Orthorhombic KTlCdHfS4 from first principles

KTlCdHfS4 was derived from KTlCdSnTe4 (I222) by replacing Te by S, then replacing Sn by Hf.

Method
VASP relaxed the cell in HSE06, with PBE PAW potentials (S, K_sv, Cd, Hf_pv, Tl_d), a 450 eV cutoff, Gaussian smearing of 0.02 eV, 25% exact exchange screened at 0.2 1/Å, and energies, forces and stresses corrected to twice the k-points along each axis by r2SCAN's change. A copy was also relaxed with r2SCAN (VASP) and the machine-learned potential PET-OMat-S+D3(BJ).

Computing times, on virtual CPUs of a shared Intel Xeon server
Method | k-points | One run
HSE06 (VASP) | 3×3×3 | not given
r2SCAN (VASP) | 5×5×5 | not given
SCAN (VASP) | 5×5×5 | not given
TASK (GPAW) | 5×5×5 | 4 min on 2 CPUs
TPSSh (VASP) | 3×3×3 | not given
HSE06+BSE (VASP) | 5×5×5 | not given
PET-OMat-S+D3(BJ) | n/a | under 1 s on 1 CPU
One run is the wall time to compute the 8-atom cell from scratch, at fixed geometry with those k-points, plus any analysis of its bands, orbitals and charges, which differs between methods. Semilocal runs correct the energies, forces and stresses of HSE06 (VASP) for a coarse k-mesh, and a single run's time leaves them out. The time of a method with +BSE in its name includes its semilocal bands and screening, but not the run whose gap it borrows.

A machine-learned potential finds that this structure, once disturbed, distorts and gains at least 23 meV per atom. Spin-orbit coupling is left out of the properties listed below, though the crystal holds Tl. The formation energy's elemental references include the S8 molecule. The HSE06 k-mesh is coarse, which can put its gap about 0.05 eV off.

Properties
Property | HSE06 | r2SCAN | PET-OMat-S+D3(BJ)
Band gap (eV) | 3.67 | 3.15 | n/a
Formation energy (eV/atom) | −1.109 | −1.212 | −1.107
Volume per atom (Å³) | 26.22 | 25.76 | 24.84
Bulk modulus (GPa) | n/a | n/a | 29
Harmonic-mean electron mass (m_e) | n/a | 0.769 | n/a

In HSE06 the gap is direct. Excitons were added by the Bethe-Salpeter equation (HSE06+BSE, in VASP), on r2SCAN bands moved rigidly to the gap of HSE06. The equation's k-mesh and limited bands can put its refractive index 5% off, or 10% near the absorption edge. HSE06's gap is often 1 to 3 eV too narrow in a wide-gap crystal, and about 1 eV in a thin film, which puts the excitons too low by as much, and an index up to 15% too high. In HSE06+BSE, the mean refractive index at 589 nm is 2.70.

Stability
At 0 K, PET-OMat-S+D3(BJ) finds a vibration that is very soft or unstable.

Structure
data_KTlCdHfS4
_symmetry_space_group_name_H-M 'I222'
_symmetry_Int_Tables_number 23
_cell_length_a 6.621
_cell_length_b 7.941
_cell_length_c 7.979
_cell_angle_alpha 90
_cell_angle_beta 90
_cell_angle_gamma 90
loop_
_atom_site_label
_atom_site_fract_x
_atom_site_fract_y
_atom_site_fract_z
K1 0 0 0
Cd1 0 0.5 0
Hf1 0 0 0.5
S1 0.2727 0.3324 0.164
Tl1 0.5 0 0